Magnetic moments of Ca2Ni6P5 (I4/mmm)

The starting structure is that of Ca2Cu6P5 (I4/mmm), with Cu replaced by Ni.

Method
VASP relaxed the atoms and the lattice in PBE, with PBE PAW potentials (P, Ca_pv, Ni_pv), a 520 eV cutoff, Gaussian smearing of 0.1 eV and 7×7×7 k-points along the computed cell's own vectors. The spins are collinear and spin–orbit coupling is left out, so no moment has an orbital part. An atom's moment is the part within a sphere round it, so the atoms' moments needn't add up to the cell's.

Computing times, on virtual CPUs of a shared server
Method | k-points | Work | Runs | Total CPU time
PBE (VASP) | 7×7×7 | 1 cell of 13 atoms, relaxed | 5 | 3 h
A total includes any relaxation, mostly from another method's geometry, and further runs for band edges, spin states, other properties or references, whose cells and meshes can differ.

The PBE formation energy is against the pure elements, each relaxed by the same method, and has no fitted corrections. In a test on known compounds, such values lay typically 0.05 eV per atom from measured enthalpies, and over 0.18 in one case of ten. It doesn't show whether the crystal is stable against other compounds.

Structure
The crystal is tetragonal, I4/mmm (No. 139), with a = 3.869 Å, c = 23.797 Å. These and the sites are of the conventional cell, and the computed one has 13 atoms.

Element | Site | Position | Spin moment in PBE (μB)
P | 4e | 0, 0, 0.1995 | 0.00
P | 2b | 0, 0, 1/2 | 0.00
P | 4e | 0, 0, 0.1027 | 0.00
Ca | 4e | 0, 0, 0.3480 | 0.00
Ni | 4d | 0, 1/2, 1/4 | 0.00
Ni | 8g | 0, 1/2, 0.0536 | 0.00

Results
Net spin moment of the 13-atom cell: PBE gives 0.00 μB
Formation energy: PBE gives −0.779 eV/atom
Volume: PBE gives 13.70 Å³ per atom

In PBE the state given has no atom with a moment of 0.1 μB or more, and no gap or one of under 0.1 eV. Its spins started with sizes of 1.5 μB on Ni. The crystal was first relaxed from a start with parallel spins, and two other patterns of signs were then tried at that geometry. Both ended with much the same moments as the first. An order that wasn't tried may lie lower. The relaxation kept the symmetry of the atoms and their starting spins. Any distortions of under 0.02 Å were then averaged out.